Relaxed structures: Ni4Cd3Si3

In Ni4Cd3Si3, every Cd atom was replaced by Mg, Zn, In or Hg. Each began in the structure of Ni4Cd3Si3, and the atoms and the lattice relaxed within its symmetry.

Ni4Mg3Si3 (Pm), held on the lattice of Ni4Cd3Si3, relaxed in PBEsol (VASP):
{"group": "Pm", "cell": {"a": 5.468, "b": 3.885, "c": 6.817, "beta": 90.21}, "sites": [["Mg", "1a", 0.3536, 0, 0.353], ["Mg", "1b", 0.3602, 0.5, 0.8159], ["Mg", "1b", 0.6476, 0.5, 0.162], ["Ni", "1a", 0.1002, 0, 0.6719], ["Ni", "1a", 0.8699, 0, 0.3463], ["Ni", "1b", 0.1143, 0.5, 0.164], ["Ni", "1b", 0.865, 0.5, 0.8199], ["Si", "1a", 0.6825, 0, 0.6671], ["Si", "1a", 0.9988, 0, 0.0063], ["Si", "1b", 0.0078, 0.5, 0.4937]]}
